Relaxed structures: HfTiO4

One point defect at a time was put into HfTiO4: O vacancy (next to 2 Ti); Hf vacancy. The perfect cell has 24 atoms. Its lattice was held, and the atoms relaxed.

A neutral O vacancy (next to 2 Ti) in HfTiO4 (Pmc21), 24-atom cell, relaxed in PBEsol (VASP):
23
Lattice="-3.8497 0 -6.1333 3.8497 0 -6.1333 0 -9.2963 0" pbc="T T T"
O 0.023 -6.005 -12.085
O -0.072 -9.151 -10.632
Ti -1.925 -3.698 -9.198
O 0.022 -3.3 -9.245
Hf 0.01 -1.157 -9.203
O 1.925 -4.725 -7.717
O -1.925 -4.559 -7.587
O 0.043 -0.149 -7.567
O 1.925 -7.526 -6.353
O -1.925 -7.582 -6.274
Hf 0.008 -8.142 -6.124
Hf 3.842 -8.142 -6.124
Ti -1.925 -5.607 -6.126
Ti 1.925 -5.592 -6.144
O -0.023 -6.005 -5.952
O 1.925 -4.636 -4.592
O 0.072 -9.151 -4.499
O -1.925 -1.731 -3.332
Ti -1.925 -3.702 -3.104
O -0.022 -3.3 -3.111
O 1.925 -1.749 -3.126
Hf -0.01 -1.157 -3.069
O -0.043 -0.149 -1.433

A neutral Hf vacancy in HfTiO4 (Pmc21), 24-atom cell, spin-polarized, relaxed in PBEsol (VASP):
23
Lattice="-3.8497 0 -6.1333 3.8497 0 -6.1333 0 -9.2963 0" pbc="T T T"
Hf 0 -8.191 -12.251
O 0 -6.159 -12.078
O 0 -8.77 -10.274
O 0 -0.274 -9.279
Ti -1.823 -3.582 -9.145
Ti 1.823 -3.582 -9.145
O 0 -3.594 -8.976
O -1.947 -4.624 -7.505
O 1.947 -4.624 -7.505
O -1.914 -7.686 -6.481
O 1.914 -7.686 -6.481
Hf 0 -8.039 -6.022
Ti -1.959 -5.557 -6.047
Ti 1.959 -5.557 -6.047
O 0 -6.129 -5.702
O -1.951 -4.501 -4.613
O 1.951 -4.501 -4.613
O 0 -9.12 -4.479
O -1.946 -1.744 -3.22
O 1.946 -1.744 -3.22
Hf 0 -1.222 -3.016
O 0 -3.259 -2.862
O 0 -0.265 -1.315
